Relaxed structures: Sr2HfZrO6

The Zr and Hf atoms of Sr2HfZrO6 were arranged in different patterns on the sites that they share. All patterns used one cell of 20 atoms with 4 of these sites, and the atoms and the lattice relaxed.

Sr2HfZrO6 (Pmma), relaxed in PBE (VASP):
{"group": "Pmma", "cell": {"a": 8.21, "b": 5.847, "c": 5.855}, "sites": [["Hf", "2c", 0, 0, 0.5], ["O", "2e", 0.25, 0, 0.5771], ["O", "2f", 0.25, 0.5, 0.921], ["O", "8l", 0.0425, 0.2488, 0.2513], ["Sr", "2e", 0.25, 0, 0.0099], ["Sr", "2f", 0.25, 0.5, 0.4902], ["Zr", "2b", 0, 0.5, 0]]}

Sr2HfZrO6 (Pmna), relaxed in PBE (VASP):
{"group": "Pmna", "cell": {"a": 5.846, "b": 8.213, "c": 5.854}, "sites": [["Hf", "2b", 0, 0, 0.5], ["O", "4g", 0.25, 0.0411, 0.25], ["O", "4g", 0.25, 0.456, 0.25], ["O", "4h", 0, 0.2483, 0.578], ["Sr", "4h", 0, 0.2483, 0.0098], ["Zr", "2c", 0, 0.5, 0.5]]}
